Relaxed structures: W2Mo2S7Se

Biaxial strain was applied to W2Mo2S7Se in the (100) plane. Positive strain is tensile. Indices refer to the conventional cell of the ordered crystal (Cm). On the hexagonal axes of the simpler crystal in which S and Se aren't told apart, (100) is of the type {0001}. The atoms and the rest of the lattice relaxed, so that the only stress is the imposed one.

W2Mo2S7Se (Cm), -2.4% biaxial strain in the (100) plane, relaxed in PBE+D3(BJ):
{"group": "Cm", "cell": {"a": 25.224, "b": 3.09, "c": 5.351, "beta": 102.24}, "sites": [["Mo", "2a", 0.3728, 0.5, 0.5374], ["Mo", "2a", 0.3729, 0, 0.0414], ["S", "2a", 0.061, 0.5, 0.2285], ["S", "2a", 0.0611, 0, 0.7273], ["S", "2a", 0.1907, 0, 0.8576], ["S", "2a", 0.1908, 0.5, 0.3575], ["S", "2a", 0.3083, 0.5, 0.1412], ["S", "2a", 0.3092, 0, 0.6427], ["S", "2a", 0.4373, 0.5, 0.2705], ["Se", "2a", 0.444, 0, 0.7773], ["W", "2a", 0.1258, 0.5, 0.9595], ["W", "2a", 0.1259, 0, 0.4592]]}

W2Mo2S7Se (Cm), -1.2% biaxial strain in the (100) plane, relaxed in PBE+D3(BJ):
{"group": "Cm", "cell": {"a": 25.135, "b": 3.128, "c": 5.417, "beta": 102.43}, "sites": [["Mo", "2a", 0.3729, 0.5, 0.5372], ["Mo", "2a", 0.3729, 0, 0.0417], ["S", "2a", 0.0613, 0.5, 0.2288], ["S", "2a", 0.0614, 0, 0.7276], ["S", "2a", 0.1904, 0, 0.8572], ["S", "2a", 0.1905, 0.5, 0.3571], ["S", "2a", 0.3086, 0.5, 0.1414], ["S", "2a", 0.3096, 0, 0.6432], ["S", "2a", 0.437, 0.5, 0.2702], ["Se", "2a", 0.4437, 0, 0.7769], ["W", "2a", 0.1258, 0.5, 0.9595], ["W", "2a", 0.1259, 0, 0.4592]]}

W2Mo2S7Se (Cm), +1.2% biaxial strain in the (100) plane, relaxed in PBE+D3(BJ):
{"group": "Cm", "cell": {"a": 24.967, "b": 3.204, "c": 5.549, "beta": 102.83}, "sites": [["Mo", "2a", 0.127, 0.5, 0.9577], ["Mo", "2a", 0.1271, 0, 0.4634], ["S", "2a", 0.0634, 0, 0.7302], ["S", "2a", 0.1898, 0.5, 0.356], ["S", "2a", 0.1909, 0, 0.8582], ["S", "2a", 0.3101, 0, 0.6435], ["S", "2a", 0.3102, 0.5, 0.1434], ["S", "2a", 0.438, 0.5, 0.2718], ["S", "2a", 0.4382, 0, 0.7708], ["Se", "2a", 0.0569, 0.5, 0.2236], ["W", "2a", 0.3741, 0.5, 0.5409], ["W", "2a", 0.3742, 0, 0.0406]]}

W2Mo2S7Se (Cm), +2.4% biaxial strain in the (100) plane, relaxed in PBE+D3(BJ):
{"group": "Cm", "cell": {"a": 24.89, "b": 3.242, "c": 5.614, "beta": 103.03}, "sites": [["Mo", "2a", 0.127, 0.5, 0.9573], ["Mo", "2a", 0.1271, 0, 0.4637], ["S", "2a", 0.0637, 0, 0.7304], ["S", "2a", 0.1894, 0.5, 0.3556], ["S", "2a", 0.1907, 0, 0.858], ["S", "2a", 0.3104, 0, 0.6438], ["S", "2a", 0.3105, 0.5, 0.1437], ["S", "2a", 0.4378, 0.5, 0.2715], ["S", "2a", 0.4379, 0, 0.7706], ["Se", "2a", 0.0571, 0.5, 0.2239], ["W", "2a", 0.3741, 0.5, 0.5409], ["W", "2a", 0.3742, 0, 0.0406]]}

W2Mo2S7Se (Cm), +2.4% biaxial strain in the (100) plane, other dimensions held, relaxed in PBE+D3(BJ):
{"group": "Cm", "cell": {"a": 25.08, "b": 3.242, "c": 5.614, "beta": 102.92}, "sites": [["Mo", "2a", 0.127, 0.5, 0.9573], ["Mo", "2a", 0.1271, 0, 0.4636], ["S", "2a", 0.0641, 0, 0.7309], ["S", "2a", 0.189, 0.5, 0.3552], ["S", "2a", 0.1902, 0, 0.8575], ["S", "2a", 0.3109, 0, 0.6443], ["S", "2a", 0.311, 0.5, 0.1442], ["S", "2a", 0.4373, 0.5, 0.271], ["S", "2a", 0.4374, 0, 0.7701], ["Se", "2a", 0.0576, 0.5, 0.2244], ["W", "2a", 0.3741, 0.5, 0.5409], ["W", "2a", 0.3742, 0, 0.0406]]}
